Relaxed structures: RhIn

In RhIn, one Rh atom in 16 was replaced by Na, Cr or Nb. All runs used one cell of 32 atoms, in which the atoms and the lattice relaxed.

RhIn (Pm-3m), relaxed in GAM (VASP):
{"group": "Pm-3m", "cell": {"a": 3.255}, "sites": [["In", "1b", 0.5, 0.5, 0.5], ["Rh", "1a", 0, 0, 0]]}

Na substituting for Rh in RhIn (Pm-3m), 1 in 16, relaxed in r2SCAN (our DFT code):
{"group": "Fm-3m", "cell": {"a": 12.871}, "sites": [["In", "32f", 0.1238, 0.1238, 0.3762], ["In", "32f", 0.1274, 0.1274, 0.1274], ["Na", "4a", 0, 0, 0], ["Rh", "4b", 0, 0, 0.5], ["Rh", "8c", 0.25, 0.25, 0.25], ["Rh", "24d", 0, 0.25, 0.25], ["Rh", "24e", 0, 0, 0.2487]]}

Na substituting for Rh in RhIn (Pm-3m), 1 in 16, relaxed in PBEsol (our DFT code):
{"group": "Fm-3m", "cell": {"a": 12.809}, "sites": [["In", "32f", 0.124, 0.124, 0.376], ["In", "32f", 0.1273, 0.1273, 0.1273], ["Na", "4a", 0, 0, 0], ["Rh", "4b", 0, 0, 0.5], ["Rh", "8c", 0.25, 0.25, 0.25], ["Rh", "24d", 0, 0.25, 0.25], ["Rh", "24e", 0, 0, 0.249]]}

Na substituting for Rh in RhIn (Pm-3m), 1 in 16, relaxed in GAM (VASP):
{"group": "Fm-3m", "cell": {"a": 13.082}, "sites": [["In", "32f", 0.1243, 0.1243, 0.3757], ["In", "32f", 0.1267, 0.1267, 0.1267], ["Na", "4a", 0, 0, 0], ["Rh", "4b", 0, 0, 0.5], ["Rh", "8c", 0.25, 0.25, 0.25], ["Rh", "24d", 0, 0.25, 0.25], ["Rh", "24e", 0, 0, 0.2511]]}

Cr substituting for Rh in RhIn (Pm-3m), 1 in 16, spin-polarized, relaxed in r2SCAN (our DFT code):
{"group": "Fm-3m", "cell": {"a": 12.846}, "sites": [["Cr", "4a", 0, 0, 0], ["In", "32f", 0.1243, 0.1243, 0.3757], ["In", "32f", 0.1272, 0.1272, 0.1272], ["Rh", "4b", 0, 0, 0.5], ["Rh", "8c", 0.25, 0.25, 0.25], ["Rh", "24d", 0, 0.25, 0.25], ["Rh", "24e", 0, 0, 0.2461]]}

Cr substituting for Rh in RhIn (Pm-3m), 1 in 16, spin-polarized, relaxed in PBEsol (our DFT code):
{"group": "Fm-3m", "cell": {"a": 12.774}, "sites": [["Cr", "4a", 0, 0, 0], ["In", "32f", 0.1245, 0.1245, 0.3755], ["In", "32f", 0.1266, 0.1266, 0.1266], ["Rh", "4b", 0, 0, 0.5], ["Rh", "8c", 0.25, 0.25, 0.25], ["Rh", "24d", 0, 0.25, 0.25], ["Rh", "24e", 0, 0, 0.2464]]}

Cr substituting for Rh in RhIn (Pm-3m), 1 in 16, spin-polarized, relaxed in GAM (VASP):
{"group": "Fm-3m", "cell": {"a": 13.05}, "sites": [["Cr", "4a", 0, 0, 0], ["In", "32f", 0.1246, 0.1246, 0.3754], ["In", "32f", 0.1266, 0.1266, 0.1266], ["Rh", "4b", 0, 0, 0.5], ["Rh", "8c", 0.25, 0.25, 0.25], ["Rh", "24d", 0, 0.25, 0.25], ["Rh", "24e", 0, 0, 0.2481]]}

Nb substituting for Rh in RhIn (Pm-3m), 1 in 16, relaxed in r2SCAN (our DFT code):
{"group": "Fm-3m", "cell": {"a": 12.868}, "sites": [["In", "32f", 0.1245, 0.1245, 0.3755], ["In", "32f", 0.1272, 0.1272, 0.1272], ["Nb", "4a", 0, 0, 0], ["Rh", "4b", 0, 0, 0.5], ["Rh", "8c", 0.25, 0.25, 0.25], ["Rh", "24d", 0, 0.25, 0.25], ["Rh", "24e", 0, 0, 0.251]]}

Nb substituting for Rh in RhIn (Pm-3m), 1 in 16, relaxed in PBEsol (our DFT code):
{"group": "Fm-3m", "cell": {"a": 12.804}, "sites": [["In", "32f", 0.1245, 0.1245, 0.3755], ["In", "32f", 0.1272, 0.1272, 0.1272], ["Nb", "4a", 0, 0, 0], ["Rh", "4b", 0, 0, 0.5], ["Rh", "8c", 0.25, 0.25, 0.25], ["Rh", "24d", 0, 0.25, 0.25], ["Rh", "24e", 0, 0, 0.2506]]}

Nb substituting for Rh in RhIn (Pm-3m), 1 in 16, relaxed in GAM (VASP):
{"group": "Fm-3m", "cell": {"a": 13.07}, "sites": [["In", "32f", 0.1246, 0.1246, 0.3754], ["In", "32f", 0.1271, 0.1271, 0.1271], ["Nb", "4a", 0, 0, 0], ["Rh", "4b", 0, 0, 0.5], ["Rh", "8c", 0.25, 0.25, 0.25], ["Rh", "24d", 0, 0.25, 0.25], ["Rh", "24e", 0, 0, 0.2498]]}

Nb substituting for Rh in RhIn (Pm-3m), 1 in 16, relaxed in HSE06 (our DFT code):
{"group": "Fm-3m", "cell": {"a": 12.842}, "sites": [["In", "32f", 0.1245, 0.1245, 0.3755], ["In", "32f", 0.1266, 0.1266, 0.1266], ["Nb", "4a", 0, 0, 0], ["Rh", "4b", 0, 0, 0.5], ["Rh", "8c", 0.25, 0.25, 0.25], ["Rh", "24d", 0, 0.25, 0.25], ["Rh", "24e", 0, 0, 0.2525]]}

Nb substituting for Rh in RhIn (Pm-3m), 1 in 16, relaxed in HSE12s (our DFT code):
{"group": "Fm-3m", "cell": {"a": 12.81}, "sites": [["In", "32f", 0.1245, 0.1245, 0.3755], ["In", "32f", 0.1268, 0.1268, 0.1268], ["Nb", "4a", 0, 0, 0], ["Rh", "4b", 0, 0, 0.5], ["Rh", "8c", 0.25, 0.25, 0.25], ["Rh", "24d", 0, 0.25, 0.25], ["Rh", "24e", 0, 0, 0.2524]]}
